Relaxed structures: IrSn2

Biaxial strain was applied to IrSn2 in the (110) plane. Positive strain is tensile. The atoms and the rest of the lattice relaxed, so that the only stress is the imposed one.

IrSn2 (Fm-3m), relaxed in LDA (VASP):
{"group": "Fm-3m", "cell": {"a": 6.314}, "sites": [["Ir", "4a", 0, 0, 0], ["Sn", "8c", 0.25, 0.25, 0.25]]}

IrSn2 (Fm-3m), relaxed in MS1 (VASP):
{"group": "Fm-3m", "cell": {"a": 6.336}, "sites": [["Ir", "4a", 0, 0, 0], ["Sn", "8c", 0.25, 0.25, 0.25]]}

IrSn2 (Fm-3m), relaxed in MS2 (GPAW):
{"group": "Fm-3m", "cell": {"a": 6.324}, "sites": [["Ir", "4a", 0, 0, 0], ["Sn", "8c", 0.25, 0.25, 0.25]]}

IrSn2 (Fm-3m), -1.5% biaxial strain in the (110) plane, relaxed in r2SCAN (VASP):
{"group": "Immm", "cell": {"a": 4.44, "b": 4.589, "c": 6.279}, "sites": [["Ir", "2a", 0, 0, 0], ["Sn", "4j", 0, 0.5, 0.2461]]}

IrSn2 (Fm-3m), -1.5% biaxial strain in the (110) plane, relaxed in PBEsol (GPAW):
{"group": "Immm", "cell": {"a": 4.414, "b": 4.561, "c": 6.242}, "sites": [["Ir", "2a", 0, 0, 0], ["Sn", "4j", 0, 0.5, 0.2463]]}

IrSn2 (Fm-3m), -1.5% biaxial strain in the (110) plane, relaxed in MS1 (VASP):
{"group": "Immm", "cell": {"a": 4.413, "b": 4.555, "c": 6.242}, "sites": [["Ir", "2a", 0, 0, 0], ["Sn", "4j", 0, 0.5, 0.2463]]}

IrSn2 (Fm-3m), -1.5% biaxial strain in the (110) plane, relaxed in LDA (SIESTA):
{"group": "Immm", "cell": {"a": 4.408, "b": 4.557, "c": 6.234}, "sites": [["Ir", "2a", 0, 0, 0], ["Sn", "4j", 0, 0.5, 0.2461]]}

IrSn2 (Fm-3m), -0.75% biaxial strain in the (110) plane, relaxed in r2SCAN (VASP):
{"group": "Immm", "cell": {"a": 4.473, "b": 4.551, "c": 6.326}, "sites": [["Ir", "2a", 0, 0, 0], ["Sn", "4j", 0, 0.5, 0.2479]]}

IrSn2 (Fm-3m), -0.75% biaxial strain in the (110) plane, relaxed in PBEsol (GPAW):
{"group": "Immm", "cell": {"a": 4.448, "b": 4.523, "c": 6.29}, "sites": [["Ir", "2a", 0, 0, 0], ["Sn", "4j", 0, 0.5, 0.248]]}

IrSn2 (Fm-3m), -0.75% biaxial strain in the (110) plane, relaxed in MS1 (VASP):
{"group": "Immm", "cell": {"a": 4.447, "b": 4.519, "c": 6.289}, "sites": [["Ir", "2a", 0, 0, 0], ["Sn", "4j", 0, 0.5, 0.2482]]}

IrSn2 (Fm-3m), -0.75% biaxial strain in the (110) plane, relaxed in LDA (SIESTA):
{"group": "Immm", "cell": {"a": 4.442, "b": 4.516, "c": 6.281}, "sites": [["Ir", "2a", 0, 0, 0], ["Sn", "4j", 0, 0.5, 0.248]]}

IrSn2 (Fm-3m), +0.75% biaxial strain in the (110) plane, relaxed in r2SCAN (VASP):
{"group": "Immm", "cell": {"a": 4.462, "b": 4.541, "c": 6.422}, "sites": [["Ir", "2a", 0, 0, 0], ["Sn", "4j", 0, 0.5, 0.2477]]}

IrSn2 (Fm-3m), +1.5% biaxial strain in the (110) plane, relaxed in r2SCAN (VASP):
{"group": "Immm", "cell": {"a": 4.421, "b": 4.575, "c": 6.47}, "sites": [["Ir", "2a", 0, 0, 0], ["Sn", "4j", 0, 0.5, 0.2458]]}

IrSn2 (Fm-3m), +1.5% biaxial strain in the (110) plane, relaxed in PBEsol (GPAW):
{"group": "Immm", "cell": {"a": 4.399, "b": 4.548, "c": 6.432}, "sites": [["Ir", "2a", 0, 0, 0], ["Sn", "4j", 0, 0.5, 0.246]]}

IrSn2 (Fm-3m), +1.5% biaxial strain in the (110) plane, relaxed in LDA (VASP):
{"group": "Immm", "cell": {"a": 4.382, "b": 4.532, "c": 6.409}, "sites": [["Ir", "2a", 0, 0, 0], ["Sn", "4j", 0, 0.5, 0.246]]}

IrSn2 (Fm-3m), +1.5% biaxial strain in the (110) plane, relaxed in MS1 (VASP):
{"group": "Immm", "cell": {"a": 4.399, "b": 4.548, "c": 6.432}, "sites": [["Ir", "2a", 0, 0, 0], ["Sn", "4j", 0, 0.5, 0.2467]]}

IrSn2 (Fm-3m), +1.5% biaxial strain in the (110) plane, relaxed in MS2 (GPAW):
{"group": "Immm", "cell": {"a": 4.388, "b": 4.539, "c": 6.419}, "sites": [["Ir", "2a", 0, 0, 0], ["Sn", "4j", 0, 0.5, 0.2459]]}

IrSn2 (Fm-3m), +1.5% biaxial strain in the (110) plane, other dimensions held, relaxed in r2SCAN (VASP):
{"group": "Immm", "cell": {"a": 4.507, "b": 4.575, "c": 6.47}, "sites": [["Ir", "2a", 0, 0, 0], ["Sn", "4j", 0, 0.5, 0.2482]]}

IrSn2 (Fm-3m), +1.5% biaxial strain in the (110) plane, other dimensions held, relaxed in PBEsol (GPAW):
{"group": "Immm", "cell": {"a": 4.481, "b": 4.548, "c": 6.432}, "sites": [["Ir", "2a", 0, 0, 0], ["Sn", "4j", 0, 0.5, 0.2482]]}

IrSn2 (Fm-3m), +1.5% biaxial strain in the (110) plane, other dimensions held, relaxed in MS1 (VASP):
{"group": "Immm", "cell": {"a": 4.481, "b": 4.548, "c": 6.432}, "sites": [["Ir", "2a", 0, 0, 0], ["Sn", "4j", 0, 0.5, 0.249]]}

IrSn2 (Fm-3m), +1.5% biaxial strain in the (110) plane, other dimensions held, relaxed in LDA (SIESTA):
{"group": "Immm", "cell": {"a": 4.475, "b": 4.542, "c": 6.424}, "sites": [["Ir", "2a", 0, 0, 0], ["Sn", "4j", 0, 0.5, 0.2483]]}
